Ni2AsCl (P4mm)

This crystal was built from Cu2AsCl (P4mm; itself made from FeTe by substitution) by replacing Cu by Ni.

How was it computed?
VASP relaxed the cell in rev-vdW-DF2, with PBE PAW potentials (Cl, Ni, As), a 500 eV cutoff, Gaussian smearing of 0.1 eV. That geometry also served for SCAN (GPAW).

Computing times, on virtual CPUs of a shared server
Method | k-points | One run
rev-vdW-DF2 (VASP) | 10×10×6 | not given
SCAN (GPAW) | 10×10×6 | 15 min on 4 CPUs
One run is the wall time to compute the 4-atom cell from scratch, at fixed geometry with those k-points, plus any analysis of its bands, orbitals and charges, which differs between methods.

A machine-learned potential finds that this structure, once disturbed, distorts and gains at least 78 meV per atom. The density of states is a broadened average over interpolated bands, and can be 20% or more from the value at the Fermi level itself. The properties listed below are for a state with no moment on Ni. The Fermi velocity is from interpolated bands, which at times puts it 10 to 20% too low.

Where are the atoms?
data_Ni2AsCl
_symmetry_space_group_name_H-M 'P4mm'
_symmetry_Int_Tables_number 99
_cell_length_a 3.501
_cell_length_b 3.501
_cell_length_c 5.541
_cell_angle_alpha 90
_cell_angle_beta 90
_cell_angle_gamma 90
loop_
_atom_site_label
_atom_site_fract_x
_atom_site_fract_y
_atom_site_fract_z
Cl1 0 0 0.7045
Ni1 0 0.5 0.0056
As1 0.5 0.5 0.2843

What does the calculation predict?
Formation energy (eV/atom): rev-vdW-DF2 gives −0.146
Volume per atom (Å³): rev-vdW-DF2 gives 16.98
Density of states at E_F (states/eV per atom): rev-vdW-DF2 gives 0.80, SCAN gives 0.70
Mean Fermi velocity (10⁵ m/s): rev-vdW-DF2 gives 2.4, SCAN gives 2.6

It has no band gap in rev-vdW-DF2, and the states at the Fermi level are mainly Ni d. Local-orbital LDA in the program CP2K disagrees on the volume per atom, giving 15.56 Å³.